Pb3Mg2S4Se (R3m)

This crystal was modelled from Pb3Sn2S4Se (R3m; itself made from PbS by substitution) by replacing Sn by Mg.

How was it computed?
Structure relaxed by PBE in the program VASP. Relaxed separately: the machine-learned potential MACE-MPA-0.

Computing times, on virtual CPUs of a shared server
Method | k-points | One run
PBE (VASP) | 8×8×2 | 6.1 min on 1 CPU
MACE-MPA-0 | n/a | under 1 s on 1 CPU
One run is the wall time to compute the 10-atom cell from scratch, at fixed geometry with those k-points, plus any analysis of its bands, orbitals and charges, which differs between methods.

Spin-orbit coupling is left out of the properties listed below, though the crystal holds Pb. The formation energy's elemental references include the S8 molecule.

Where are the atoms?
{"space_group": "R3m (No. 160, hexagonal axes)", "abc_angstrom": [4.043, 4.043, 50.658], "angles": [90, 90, 120], "sites": [["S", "3a", 0, 0, 0.6997], ["S", "3a", 0, 0, 0.1061], ["S", "3a", 0, 0, 0.9059], ["S", "3a", 0, 0, 0.2936], ["Se", "3a", 0, 0, 0.4962], ["Mg", "3a", 0, 0, 0.7992], ["Mg", "3a", 0, 0, 0.599], ["Pb", "3a", 0, 0, 0.9966], ["Pb", "3a", 0, 0, 0.4017], ["Pb", "3a", 0, 0, 0.2017]]}

What does the calculation predict?
Property | PBE | MACE-MPA-0
Band gap (eV) | 0.61 | n/a
Formation energy (eV/atom) | −0.825 | −0.828
Volume per atom (Å³) | 23.90 | 23.96
Bulk modulus (GPa) | n/a | 55
Harmonic-mean electron mass (m_e) | 0.301 | n/a
Harmonic-mean hole mass (m_e) | 0.26 | n/a

In PBE the gap is indirect; the valence edge is mainly S p and Pb s. Local-orbital PBEsol in the program CP2K has no result, as it failed a test of convergence.

What is known of its stability?
At 0 K, MACE-MPA-0 finds no imaginary vibration in a supercell of 40 atoms.